Relaxed structures: Zr4Au3In

In Zr4Au3In, every Au atom was replaced by Cu, Zn or Ag. Each began in the structure of Zr4Au3In, and the atoms and the lattice relaxed within its symmetry.

Zr4Au3In (P4/mmm), relaxed in optB88-vdW (VASP):
{"group": "P4/mmm", "cell": {"a": 4.377, "c": 8.431}, "sites": [["Au", "1a", 0, 0, 0], ["Au", "1b", 0, 0, 0.5], ["Au", "1c", 0.5, 0.5, 0], ["In", "1d", 0.5, 0.5, 0.5], ["Zr", "4i", 0, 0.5, 0.2425]]}

Zr4Au3In (P4/mmm), relaxed in BEEF-vdW (VASP):
{"group": "P4/mmm", "cell": {"a": 4.405, "c": 8.488}, "sites": [["Au", "1a", 0, 0, 0], ["Au", "1b", 0, 0, 0.5], ["Au", "1c", 0.5, 0.5, 0], ["In", "1d", 0.5, 0.5, 0.5], ["Zr", "4i", 0, 0.5, 0.2429]]}

Zr4Au3In (P4/mmm), relaxed in HSE06 (our DFT code):
{"group": "P4/mmm", "cell": {"a": 4.351, "c": 8.447}, "sites": [["Au", "1a", 0, 0, 0], ["Au", "1b", 0, 0, 0.5], ["Au", "1c", 0.5, 0.5, 0], ["In", "1d", 0.5, 0.5, 0.5], ["Zr", "4i", 0, 0.5, 0.2417]]}

Zr4Au3In (P4/mmm), relaxed in LDA (SIESTA):
{"group": "P4/mmm", "cell": {"a": 4.255, "c": 8.371}, "sites": [["Au", "1a", 0, 0, 0], ["Au", "1b", 0, 0, 0.5], ["Au", "1c", 0.5, 0.5, 0], ["In", "1d", 0.5, 0.5, 0.5], ["Zr", "4i", 0, 0.5, 0.2423]]}

Zr4Cu3In (P4/mmm), relaxed in BEEF-vdW (VASP):
{"group": "P4/mmm", "cell": {"a": 4.338, "c": 8.011}, "sites": [["Cu", "1a", 0, 0, 0], ["Cu", "1b", 0, 0, 0.5], ["Cu", "1c", 0.5, 0.5, 0], ["In", "1d", 0.5, 0.5, 0.5], ["Zr", "4i", 0, 0.5, 0.2331]]}

Zr4Cu3In (P4/mmm), relaxed in r2SCAN (our DFT code):
{"group": "P4/mmm", "cell": {"a": 4.294, "c": 7.953}, "sites": [["Cu", "1a", 0, 0, 0], ["Cu", "1b", 0, 0, 0.5], ["Cu", "1c", 0.5, 0.5, 0], ["In", "1d", 0.5, 0.5, 0.5], ["Zr", "4i", 0, 0.5, 0.2324]]}

Zr4Zn3In (P4/mmm), relaxed in BEEF-vdW (VASP):
{"group": "P4/mmm", "cell": {"a": 4.433, "c": 8.031}, "sites": [["In", "1d", 0.5, 0.5, 0.5], ["Zn", "1a", 0, 0, 0], ["Zn", "1b", 0, 0, 0.5], ["Zn", "1c", 0.5, 0.5, 0], ["Zr", "4i", 0, 0.5, 0.2384]]}

Zr4Zn3In (P4/mmm), relaxed in r2SCAN (our DFT code):
{"group": "P4/mmm", "cell": {"a": 4.414, "c": 7.907}, "sites": [["In", "1d", 0.5, 0.5, 0.5], ["Zn", "1a", 0, 0, 0], ["Zn", "1b", 0, 0, 0.5], ["Zn", "1c", 0.5, 0.5, 0], ["Zr", "4i", 0, 0.5, 0.2383]]}

Zr4Zn3In (P4/mmm), relaxed in HSE06 (our DFT code):
{"group": "P4/mmm", "cell": {"a": 4.417, "c": 7.95}, "sites": [["In", "1d", 0.5, 0.5, 0.5], ["Zn", "1a", 0, 0, 0], ["Zn", "1b", 0, 0, 0.5], ["Zn", "1c", 0.5, 0.5, 0], ["Zr", "4i", 0, 0.5, 0.2394]]}

Zr4Ag3In (P4/mmm), relaxed in optB88-vdW (VASP):
{"group": "P4/mmm", "cell": {"a": 4.316, "c": 8.714}, "sites": [["Ag", "1a", 0, 0, 0], ["Ag", "1b", 0, 0, 0.5], ["Ag", "1c", 0.5, 0.5, 0], ["In", "1d", 0.5, 0.5, 0.5], ["Zr", "4i", 0, 0.5, 0.2449]]}

Zr4Ag3In (P4/mmm), relaxed in BEEF-vdW (VASP):
{"group": "P4/mmm", "cell": {"a": 4.354, "c": 8.787}, "sites": [["Ag", "1a", 0, 0, 0], ["Ag", "1b", 0, 0, 0.5], ["Ag", "1c", 0.5, 0.5, 0], ["In", "1d", 0.5, 0.5, 0.5], ["Zr", "4i", 0, 0.5, 0.2461]]}

Zr4Ag3In (P4/mmm), relaxed in r2SCAN (our DFT code):
{"group": "P4/mmm", "cell": {"a": 4.318, "c": 8.679}, "sites": [["Ag", "1a", 0, 0, 0], ["Ag", "1b", 0, 0, 0.5], ["Ag", "1c", 0.5, 0.5, 0], ["In", "1d", 0.5, 0.5, 0.5], ["Zr", "4i", 0, 0.5, 0.2454]]}

Zr4Ag3In (P4/mmm), relaxed in HSE06 (our DFT code):
{"group": "P4/mmm", "cell": {"a": 4.319, "c": 8.709}, "sites": [["Ag", "1a", 0, 0, 0], ["Ag", "1b", 0, 0, 0.5], ["Ag", "1c", 0.5, 0.5, 0], ["In", "1d", 0.5, 0.5, 0.5], ["Zr", "4i", 0, 0.5, 0.2448]]}

Zr4Ag3In (P4/mmm), relaxed in LDA (SIESTA):
{"group": "P4/mmm", "cell": {"a": 4.215, "c": 8.565}, "sites": [["Ag", "1a", 0, 0, 0], ["Ag", "1b", 0, 0, 0.5], ["Ag", "1c", 0.5, 0.5, 0], ["In", "1d", 0.5, 0.5, 0.5], ["Zr", "4i", 0, 0.5, 0.2441]]}

Zr4Zn3In (P4/mmm), held on the lattice of Zr4Au3In, relaxed in PBEsol (our DFT code):
{"group": "P4/mmm", "cell": {"a": 4.304, "c": 8.382}, "sites": [["In", "1d", 0.5, 0.5, 0.5], ["Zn", "1a", 0, 0, 0], ["Zn", "1b", 0, 0, 0.5], ["Zn", "1c", 0.5, 0.5, 0], ["Zr", "4i", 0, 0.5, 0.2385]]}

Zr4Zn3In (P4/mmm), held on the lattice of Zr4Au3In, relaxed in BEEF-vdW (VASP):
{"group": "P4/mmm", "cell": {"a": 4.405, "c": 8.487}, "sites": [["In", "1d", 0.5, 0.5, 0.5], ["Zn", "1a", 0, 0, 0], ["Zn", "1b", 0, 0, 0.5], ["Zn", "1c", 0.5, 0.5, 0], ["Zr", "4i", 0, 0.5, 0.2389]]}

Zr4Zn3In (P4/mmm), held on the lattice of Zr4Au3In, relaxed in r2SCAN (our DFT code):
{"group": "P4/mmm", "cell": {"a": 4.366, "c": 8.406}, "sites": [["In", "1d", 0.5, 0.5, 0.5], ["Zn", "1a", 0, 0, 0], ["Zn", "1b", 0, 0, 0.5], ["Zn", "1c", 0.5, 0.5, 0], ["Zr", "4i", 0, 0.5, 0.2385]]}

Zr4Zn3In (P4/mmm), held on the lattice of Zr4Au3In, relaxed in HSE06 (our DFT code):
{"group": "P4/mmm", "cell": {"a": 4.35, "c": 8.45}, "sites": [["In", "1d", 0.5, 0.5, 0.5], ["Zn", "1a", 0, 0, 0], ["Zn", "1b", 0, 0, 0.5], ["Zn", "1c", 0.5, 0.5, 0], ["Zr", "4i", 0, 0.5, 0.24]]}
